Relaxed structures: CdHg5S2Te4

In CdHg5S2Te4, every Cd atom was replaced by Mg, Zn or Pb. Each began in the structure of CdHg5S2Te4, and the atoms and the lattice relaxed within its symmetry.

CdHg5S2Te4 (P3m1), relaxed in SG4 (VASP):
{"group": "P3m1", "cell": {"a": 4.455, "c": 21.875}, "sites": [["Cd", "1a", 0, 0, 0.3439], ["Hg", "1a", 0, 0, 0.8132], ["Hg", "1b", "1/3", "2/3", 0.5204], ["Hg", "1b", "1/3", "2/3", 0.9912], ["Hg", "1c", "2/3", "1/3", 0.1679], ["Hg", "1c", "2/3", "1/3", 0.6659], ["S", "1b", "1/3", "2/3", 0.6363], ["S", "1c", "2/3", "1/3", 0.7832], ["Te", "1a", 0, 0, 0.4715], ["Te", "1a", 0, 0, 0.9425], ["Te", "1b", "1/3", "2/3", 0.1187], ["Te", "1c", "2/3", "1/3", 0.2955]]}

ZnHg5S2Te4 (P3m1), relaxed in PBEsol (VASP):
{"group": "P3m1", "cell": {"a": 4.406, "c": 21.639}, "sites": [["Hg", "1a", 0, 0, 0.8132], ["Hg", "1b", "1/3", "2/3", 0.5142], ["Hg", "1b", "1/3", "2/3", 0.9951], ["Hg", "1c", "2/3", "1/3", 0.1758], ["Hg", "1c", "2/3", "1/3", 0.6626], ["S", "1b", "1/3", "2/3", 0.631], ["S", "1c", "2/3", "1/3", 0.7811], ["Te", "1a", 0, 0, 0.4631], ["Te", "1a", 0, 0, 0.9437], ["Te", "1b", "1/3", "2/3", 0.1236], ["Te", "1c", "2/3", "1/3", 0.3047], ["Zn", "1a", 0, 0, 0.342]]}

PbHg5S2Te4 (P3m1), unstable to distortion according to a learned potential, relaxed in SG4 (VASP):
{"group": "P3m1", "cell": {"a": 4.445, "c": 23.031}, "sites": [["Hg", "1a", 0, 0, 0.8141], ["Hg", "1b", "1/3", "2/3", 0.5371], ["Hg", "1b", "1/3", "2/3", 0.9838], ["Hg", "1c", "2/3", "1/3", 0.1511], ["Hg", "1c", "2/3", "1/3", 0.6743], ["Pb", "1a", 0, 0, 0.3454], ["S", "1b", "1/3", "2/3", 0.6482], ["S", "1c", "2/3", "1/3", 0.7873], ["Te", "1a", 0, 0, 0.4892], ["Te", "1a", 0, 0, 0.9384], ["Te", "1b", "1/3", "2/3", 0.1064], ["Te", "1c", "2/3", "1/3", 0.2747]]}

PbHg5S2Te4 (P3m1), unstable to distortion according to a learned potential, relaxed in CAM-B3LYP (VASP):
{"group": "P3m1", "cell": {"a": 4.493, "c": 23.252}, "sites": [["Hg", "1a", 0, 0, 0.8158], ["Hg", "1b", "1/3", "2/3", 0.534], ["Hg", "1b", "1/3", "2/3", 0.9835], ["Hg", "1c", "2/3", "1/3", 0.1499], ["Hg", "1c", "2/3", "1/3", 0.6745], ["Pb", "1a", 0, 0, 0.3444], ["S", "1b", "1/3", "2/3", 0.6478], ["S", "1c", "2/3", "1/3", 0.7887], ["Te", "1a", 0, 0, 0.4899], ["Te", "1a", 0, 0, 0.9402], ["Te", "1b", "1/3", "2/3", 0.1071], ["Te", "1c", "2/3", "1/3", 0.2742]]}

ZnHg5S2Te4 (P3m1), held on the lattice of CdHg5S2Te4, relaxed in PBEsol (VASP):
{"group": "P3m1", "cell": {"a": 4.459, "c": 21.869}, "sites": [["Hg", "1a", 0, 0, 0.8138], ["Hg", "1b", "1/3", "2/3", 0.5137], ["Hg", "1b", "1/3", "2/3", 0.9951], ["Hg", "1c", "2/3", "1/3", 0.1753], ["Hg", "1c", "2/3", "1/3", 0.6629], ["S", "1b", "1/3", "2/3", 0.6303], ["S", "1c", "2/3", "1/3", 0.781], ["Te", "1a", 0, 0, 0.4632], ["Te", "1a", 0, 0, 0.9443], ["Te", "1b", "1/3", "2/3", 0.1238], ["Te", "1c", "2/3", "1/3", 0.3044], ["Zn", "1a", 0, 0, 0.3422]]}

ZnHg5S2Te4 (P3m1), held on the lattice of CdHg5S2Te4, relaxed in r2SCAN (VASP):
{"group": "P3m1", "cell": {"a": 4.502, "c": 22.046}, "sites": [["Hg", "1a", 0, 0, 0.8136], ["Hg", "1b", "1/3", "2/3", 0.5136], ["Hg", "1b", "1/3", "2/3", 0.9949], ["Hg", "1c", "2/3", "1/3", 0.1755], ["Hg", "1c", "2/3", "1/3", 0.6629], ["S", "1b", "1/3", "2/3", 0.6303], ["S", "1c", "2/3", "1/3", 0.7808], ["Te", "1a", 0, 0, 0.4633], ["Te", "1a", 0, 0, 0.9442], ["Te", "1b", "1/3", "2/3", 0.1239], ["Te", "1c", "2/3", "1/3", 0.3047], ["Zn", "1a", 0, 0, 0.3425]]}

ZnHg5S2Te4 (P3m1), held on the lattice of CdHg5S2Te4, relaxed in HSE06 (VASP):
{"group": "P3m1", "cell": {"a": 4.492, "c": 22.073}, "sites": [["Hg", "1a", 0, 0, 0.8141], ["Hg", "1b", "1/3", "2/3", 0.5138], ["Hg", "1b", "1/3", "2/3", 0.9948], ["Hg", "1c", "2/3", "1/3", 0.1747], ["Hg", "1c", "2/3", "1/3", 0.6636], ["S", "1b", "1/3", "2/3", 0.6302], ["S", "1c", "2/3", "1/3", 0.7812], ["Te", "1a", 0, 0, 0.4636], ["Te", "1a", 0, 0, 0.9447], ["Te", "1b", "1/3", "2/3", 0.1236], ["Te", "1c", "2/3", "1/3", 0.3035], ["Zn", "1a", 0, 0, 0.3423]]}
